Orthorhombic ZrWS2 from first principles

The starting structure is that of TaS (P-6m2), with Ta replaced by equal parts of Zr and W in one ordered arrangement.

PBE: plane-wave DFT (GPAW), gave the structure
PET-MAD-S 1.6: machine-learned potential, relaxed for itself

Computing times, on virtual CPUs of a shared server
Method | k-points | One run
PBE (GPAW) | 12×11×7 | 1.7 min on 2 CPUs
PET-MAD-S 1.6 | n/a | under 1 s on 1 CPU
One run is the wall time to compute the 4-atom cell from scratch, at fixed geometry with those k-points, plus any analysis of its bands, orbitals and charges, which differs between methods.

The density of states is a broadened average over interpolated bands, and can be 20% or more from the value at the Fermi level itself. The formation energy's elemental references include the S8 molecule. The Fermi velocity is from interpolated bands, which at times puts it 10 to 20% too low.

Orthorhombic, Pmm2 (No. 25), with a = 3.299 Å, b = 3.377 Å, c = 5.745 Å
S 1d (1/2, 1/2, 0.989), 1b (0, 1/2, 0.514)
Zr 1a (0, 0, 0.174)
W 1c (1/2, 0, 0.656)

At 0 K, PET-MAD-S 1.6 finds no imaginary vibration in a supercell of 16 atoms.

Property | PBE | PET-MAD-S 1.6
Formation energy (eV/atom) | −0.764 | −0.873
Volume per atom (Å³) | 16.00 | 15.92
Bulk modulus (GPa) | n/a | 166
Density of states at E_F (states/eV per atom) | 0.55 | n/a
Mean Fermi velocity (10⁵ m/s) | 4.6 | n/a

It has no band gap in PBE, and the states at the Fermi level are mainly W d and Zr d. The tight-binding model GFN1-xTB disagrees on the volume per atom, giving 18.28 Å³.